Relaxed structures: MnNiCl2I2

Sheets with different numbers of (100) layers were taken from layered MnNiCl2I2, stacked as in the bulk. Indices refer to the conventional cell of the ordered crystal (Cm). On the hexagonal axes of the simpler crystal in which Mn and Ni aren't told apart, (100) is of the type {0001}. Each sheet stands free in vacuum, and its atoms and in-plane lattice relaxed.

MnNiCl2I2 (Cm), spin-polarized, relaxed in rev-vdW-DF2 (VASP):
{"group": "Cm", "cell": {"a": 12.589, "b": 3.804, "c": 6.552, "beta": 100.35}, "sites": [["Cl", "2a", 0.1093, 0.5, 0.8866], ["Cl", "2a", 0.1156, 0, 0.3565], ["I", "2a", 0.3742, 0.5, 0.6262], ["I", "2a", 0.3757, 0, 0.1185], ["Mn", "2a", 0.0244, 0.5, 0.5125], ["Ni", "2a", 0.0008, 0, 0.9997]]}

A sheet of MnNiCl2I2 (Cm), 1 layer, spin-polarized, relaxed in rev-vdW-DF2 (VASP):
6
Lattice="6.5522 0 0 0 3.7916 0 0 0 15.9898" pbc="T T F"
Cl 4.472 0 6.496
Cl 0.985 1.896 6.588
Mn 3.249 1.896 7.611
Ni 0.01 0 7.921
I 2.172 0 9.496
I 5.492 1.896 9.478

A sheet of MnNiCl2I2 (Cm), 2 layers, spin-polarized, relaxed in rev-vdW-DF2 (VASP):
12
Lattice="6.5488 0 0 0 3.798 0 0 0 22.1815" pbc="T T F"
Cl 4.456 0 6.481
Cl 0.974 1.899 6.57
Mn 3.236 1.899 7.604
Ni 6.54 0 7.902
I 2.151 0 9.479
I 5.48 1.899 9.457
Cl 3.36 1.899 12.706
Cl 6.42 0 12.785
Mn 2.129 0 13.832
Ni 5.44 1.899 14.13
I 4.372 0 15.684
I 1.053 1.899 15.701
